Cubic Sr4H5F3 from first principles

Sr4H5F3 was derived from SrF2 (Fm-3m) by replacing 62.5% of the F by H in an ordered pattern.

The geometry is from r2SCAN (VASP, 520 eV cutoff) under symmetry constraints. Single-point runs followed with the hybrid HSE06 (Quantum ESPRESSO). Values from PBEsol (VASP) follow a separate relaxation.

Computing times, on virtual CPUs of a shared Intel Xeon server
Method | k-points | One run
r2SCAN (VASP) | 4×4×4 | not given
PBEsol (VASP) | 4×4×4 | not given
GLLB-SC (GPAW) | 4×4×4 | 2.1 min on 2 CPUs
DSH (VASP) | 3×3×3 | not given
HSE06 (Quantum ESPRESSO) | 3×3×3 | not given
HSE06+BSE (VASP) | 4×4×4 | not given
One run is the wall time to compute the 12-atom cell from scratch, at fixed geometry with those k-points, plus any analysis of its bands, orbitals and charges, which differs between methods. One run of DSH (VASP) leaves out the run for its permittivity. The time of a method with +BSE in its name includes its semilocal bands and screening, but not the run whose gap it borrows.

The thermal expansion is from quasi-harmonic theory to first order, for the perfect crystal. Against 74 measured crystals, r2SCAN's mean coefficient was typically 10% off, and one time in ten 30% or more. PBEsol's was no worse, at 9% and 21%. The phonons were computed in supercells, with k-meshes of their own. The learned potential's expansion is only a rough guide: typically 10% off PBEsol's, and at times a third or more.

data_Sr4H5F3
_symmetry_space_group_name_H-M 'P-43m'
_symmetry_Int_Tables_number 215
_cell_length_a 5.825
_cell_length_b 5.825
_cell_length_c 5.825
_cell_angle_alpha 90
_cell_angle_beta 90
_cell_angle_gamma 90
loop_
_atom_site_label
_atom_site_fract_x
_atom_site_fract_y
_atom_site_fract_z
H1 0.5 0.5 0.5
H2 0 0 0.5
H3 0 0 0
F1 0 0.5 0.5
Sr1 0.2515 0.2515 0.2515

Band gap (eV): r2SCAN gives 3.64, HSE06 gives 4.39, PBEsol gives 3.08
Formation energy (eV/atom): r2SCAN gives −1.992, PBEsol gives −1.829
Volume per atom (Å³): r2SCAN gives 16.47, PBEsol gives 16.08
Mean linear thermal expansion coefficient at 300 K (10⁻⁶/K): r2SCAN gives 15.2, PBEsol gives 15.7

In r2SCAN the gap is direct in this ordered cell; the valence edge is mainly H s; the conduction edge is mainly Sr d. GLLB-SC in the program GPAW disagrees on the band gap, giving 6.78 eV. The hybrid DSH in the program VASP disagrees on the band gap, giving 5.91 eV. Excitons were added by the Bethe-Salpeter equation (HSE06+BSE, in VASP), on r2SCAN bands moved rigidly to the gap of HSE06. A supercell's folded zone can make an indirect gap and its exciton count as direct. In tests, such excitons' binding energies lay 10 to 90% above those of published calculations. The ions are held still. In a polar crystal their screening weakens the real binding, at times severalfold if it is well under 1 eV. The equation's k-mesh and limited bands can put its refractive index 5% off, or 10% near the absorption edge. HSE06's gap is often 1 to 3 eV too narrow in a wide-gap crystal, and about 1 eV in a thin film, which puts the excitons too low by as much, and an index up to 15% too high. In HSE06+BSE, the lowest direct exciton's binding energy is 1.17 eV, the lowest bright exciton's energy is 3.22 eV and the mean refractive index at 589 nm is 1.91. The binding energy counts from the smallest direct gap, and that exciton is bright.

At 0 K, r2SCAN finds no imaginary vibration at the zone centre.